Relaxed structures: MnRhTe

The outermost plane of Mn on both faces of a (110) film of MnRhTe was replaced by Fe, Ni or Cd. The film has 15 atoms in its cell. They relaxed, at the in-plane lattice that an earlier step gave it.

A (110) film of MnRhTe, about 11 Å thick (on the ordered crystal's own axes), spin-polarized, relaxed in PBEsol:
15
Lattice="6.0604 0 0 0 4.2853 0 0 0 21.5705" pbc="T T F"
Te 0.064 2.143 6.35
Mn 3.143 2.143 6.647
Rh 4.575 0 6.704
Te 2.961 0 8.658
Mn 6.045 0 8.655
Rh 1.476 2.143 8.659
Rh 4.482 0 10.785
Mn 2.983 2.143 10.785
Te 6.005 2.143 10.785
Te 2.961 0 12.913
Mn 6.045 0 12.916
Rh 1.476 2.143 12.911
Rh 4.575 0 14.866
Mn 3.143 2.143 14.924
Te 0.064 2.143 15.221

A (110) film of MnRhTe, about 11 Å thick (on the ordered crystal's own axes), spin-polarized, relaxed in r2SCAN:
15
Lattice="6.0604 0 0 0 4.2853 0 0 0 21.5705" pbc="T T F"
Te 0.087 2.143 6.227
Mn 3.081 2.143 6.486
Rh 4.567 0 6.588
Te 2.999 0 8.596
Mn 6.031 0 8.596
Rh 1.483 2.143 8.6
Rh 4.491 0 10.785
Mn 2.967 2.143 10.785
Te 6.043 2.143 10.785
Te 2.999 0 12.975
Mn 6.031 0 12.974
Rh 1.483 2.143 12.971
Rh 4.567 0 14.983
Mn 3.081 2.143 15.084
Te 0.087 2.143 15.343

A (110) film of MnRhTe, about 11 Å thick (on the ordered crystal's own axes), with Fe for the outermost Mn, spin-polarized, relaxed in PBEsol:
15
Lattice="6.0604 0 0 0 4.2853 0 0 0 21.8713" pbc="T T F"
Te 6.036 2.143 6.527
Rh 4.483 0 6.84
Fe 3.169 2.143 6.847
Rh 1.521 2.143 8.739
Mn 0 0 8.768
Te 2.979 0 8.852
Rh 4.536 0 10.936
Te 0.012 2.143 10.936
Mn 3.011 2.143 10.936
Te 2.979 0 13.019
Mn 0 0 13.104
Rh 1.521 2.143 13.132
Rh 4.483 0 15.031
Fe 3.169 2.143 15.024
Te 6.036 2.143 15.345

A (110) film of MnRhTe, about 11 Å thick (on the ordered crystal's own axes), with Fe for the outermost Mn, spin-polarized, relaxed in r2SCAN:
15
Lattice="6.0604 0 0 0 4.2853 0 0 0 21.8713" pbc="T T F"
Te 0.021 2.143 6.366
Rh 4.453 0 6.734
Fe 3.084 2.143 6.67
Rh 1.555 2.143 8.638
Mn 6.053 0 8.709
Te 3.007 0 8.815
Rh 4.546 0 10.936
Te 0.052 2.143 10.936
Mn 2.995 2.143 10.936
Te 3.007 0 13.057
Mn 6.053 0 13.162
Rh 1.555 2.143 13.233
Rh 4.453 0 15.137
Fe 3.084 2.143 15.201
Te 0.021 2.143 15.505

A (110) film of MnRhTe, about 11 Å thick (on the ordered crystal's own axes), with Cd for the outermost Mn, spin-polarized, relaxed in PBEsol:
15
Lattice="6.0604 0 0 0 4.2853 0 0 0 21.8713" pbc="T T F"
Cd 2.999 2.143 6.288
Te 0.099 2.143 6.582
Rh 4.667 0 6.778
Te 2.995 0 8.762
Mn 6.058 0 8.812
Rh 1.465 2.143 8.9
Rh 4.473 0 10.936
Mn 2.988 2.143 10.936
Te 5.971 2.143 10.936
Rh 1.465 2.143 12.971
Te 2.995 0 13.11
Mn 6.058 0 13.06
Rh 4.667 0 15.093
Te 0.099 2.143 15.289
Cd 2.999 2.143 15.583

A (110) film of MnRhTe, about 11 Å thick (on the ordered crystal's own axes), with Cd for the outermost Mn, spin-polarized, relaxed in r2SCAN:
15
Lattice="6.0604 0 0 0 4.2853 0 0 0 21.8713" pbc="T T F"
Cd 2.977 2.143 6.145
Te 0.095 2.143 6.484
Rh 4.645 0 6.644
Te 3.029 0 8.696
Mn 6.035 0 8.757
Rh 1.478 2.143 8.836
Rh 4.481 0 10.936
Mn 2.983 2.143 10.936
Te 6.018 2.143 10.936
Rh 1.478 2.143 13.035
Mn 6.035 0 13.115
Te 3.029 0 13.175
Rh 4.645 0 15.227
Te 0.095 2.143 15.387
Cd 2.977 2.143 15.726
